Relaxed structures: MgCdZn2S4

A uniaxial stress strained MgCdZn2S4 along [11-20]. Positive strain is tensile. The atoms and the rest of the lattice relaxed, so that the only stress is the imposed one.

MgCdZn2S4 (P3m1), -1.5% uniaxial strain along [11-20], relaxed in PBE (Quantum ESPRESSO):
{"group": "Cm", "cell": {"a": 6.918, "b": 3.913, "c": 13.096, "beta": 90.01}, "sites": [["Cd", "2a", 0.3363, 0, 0.2536], ["Mg", "2a", 0.4976, 0.5, 0.75], ["S", "2a", 0.1661, 0.5, 0.1741], ["S", "2a", 0.1672, 0.5, 0.6851], ["S", "2a", 0.3381, 0, 0.4487], ["S", "2a", 0.495, 0.5, 0.9383], ["Zn", "2a", 0.1638, 0.5, 0.995], ["Zn", "2a", 0.1694, 0.5, 0.5053]]}

MgCdZn2S4 (P3m1), -0.75% uniaxial strain along [11-20], relaxed in PBE (Quantum ESPRESSO):
{"group": "Cm", "cell": {"a": 6.896, "b": 3.943, "c": 13.075, "beta": 90.0}, "sites": [["Cd", "2a", 0.3347, 0, 0.2533], ["Mg", "2a", 0.4988, 0.5, 0.7498], ["S", "2a", 0.1664, 0.5, 0.1743], ["S", "2a", 0.1669, 0.5, 0.6853], ["S", "2a", 0.3356, 0, 0.4488], ["S", "2a", 0.4976, 0.5, 0.9385], ["Zn", "2a", 0.1653, 0.5, 0.995], ["Zn", "2a", 0.168, 0.5, 0.5051]]}

MgCdZn2S4 (P3m1), +0.75% uniaxial strain along [11-20], relaxed in PBE (Quantum ESPRESSO):
{"group": "Cm", "cell": {"a": 6.857, "b": 4.003, "c": 13.042, "beta": 90.0}, "sites": [["Cd", "2a", 0.1683, 0.5, 0.2528], ["Mg", "2a", 0.4986, 0.5, 0.7495], ["S", "2a", 0.1694, 0.5, 0.449], ["S", "2a", 0.333, 0, 0.1746], ["S", "2a", 0.3336, 0, 0.6857], ["S", "2a", 0.4972, 0.5, 0.9388], ["Zn", "2a", 0.3316, 0, 0.9946], ["Zn", "2a", 0.335, 0, 0.505]]}

MgCdZn2S4 (P3m1), +1.5% uniaxial strain along [11-20], relaxed in PBE (Quantum ESPRESSO):
{"group": "Cm", "cell": {"a": 6.832, "b": 4.033, "c": 13.015, "beta": 90.01}, "sites": [["Cd", "2a", 0.1699, 0.5, 0.2524], ["Mg", "2a", 0.4973, 0.5, 0.7493], ["S", "2a", 0.1721, 0.5, 0.4491], ["S", "2a", 0.3327, 0, 0.1749], ["S", "2a", 0.3338, 0, 0.6859], ["S", "2a", 0.4943, 0.5, 0.939], ["Zn", "2a", 0.3298, 0, 0.9946], ["Zn", "2a", 0.3367, 0, 0.5047]]}

MgCdZn2S4 (P3m1), +1.5% uniaxial strain along [11-20], other dimensions held, relaxed in PBE (Quantum ESPRESSO):
{"group": "Cm", "cell": {"a": 6.881, "b": 4.033, "c": 13.057, "beta": 90.0}, "sites": [["Cd", "2a", 0.1688, 0.5, 0.7478], ["Mg", "2a", 0.4982, 0.5, 0.2507], ["S", "2a", 0.1703, 0.5, 0.551], ["S", "2a", 0.3329, 0, 0.825], ["S", "2a", 0.3337, 0, 0.3142], ["S", "2a", 0.4963, 0.5, 0.0609], ["Zn", "2a", 0.331, 0, 0.0052], ["Zn", "2a", 0.3356, 0, 0.4953]]}
